Relaxed structures: Fe3NiO4

The amount of Ga in strained Fe3NiO4 was varied, by putting it in place of one Fe atom (site 1 of 2) in cells of 32 and 16 atoms. In each cell the atoms and the lattice normal to the strained plane relaxed.

Fe3NiO4 (Pmmm), under +1% of biaxial strain in the (001) plane ({110} on the underlying cubic axes), spin-polarized, relaxed in PBEsol (VASP):
{"group": "Pmmm", "cell": {"a": 3.035, "b": 4.272, "c": 5.869}, "sites": [["Fe", "1a", 0, 0, 0], ["Fe", "2t", 0.5, 0.5, 0.2496], ["Ni", "1c", 0, 0, 0.5], ["O", "1e", 0, 0.5, 0], ["O", "1g", 0, 0.5, 0.5], ["O", "2s", 0.5, 0, 0.2543]]}

Ga substituting for Fe (site 1 of 2) in Fe3NiO4 (Pmmm), under +1% of biaxial strain in the (001) plane ({110} on the underlying cubic axes), 8.33% Ga, spin-polarized, relaxed in PBEsol (VASP):
{"group": "Fmmm", "cell": {"a": 8.544, "b": 11.737, "c": 12.14}, "sites": [["Fe", "4b", 0, 0, 0.5], ["Fe", "8i", 0, 0, 0.2528], ["Fe", "32p", 0.2439, 0.1262, 0.3736], ["Ga", "4a", 0, 0, 0], ["Ni", "8c", 0, 0.25, 0.25], ["Ni", "8h", 0, 0.2491, 0], ["O", "8d", 0.25, 0, 0.25], ["O", "8e", 0.25, 0.25, 0], ["O", "8f", 0.25, 0.25, 0.25], ["O", "8g", 0.2395, 0, 0], ["O", "16m", 0, 0.1176, 0.1169], ["O", "16m", 0, 0.1302, 0.3753]]}
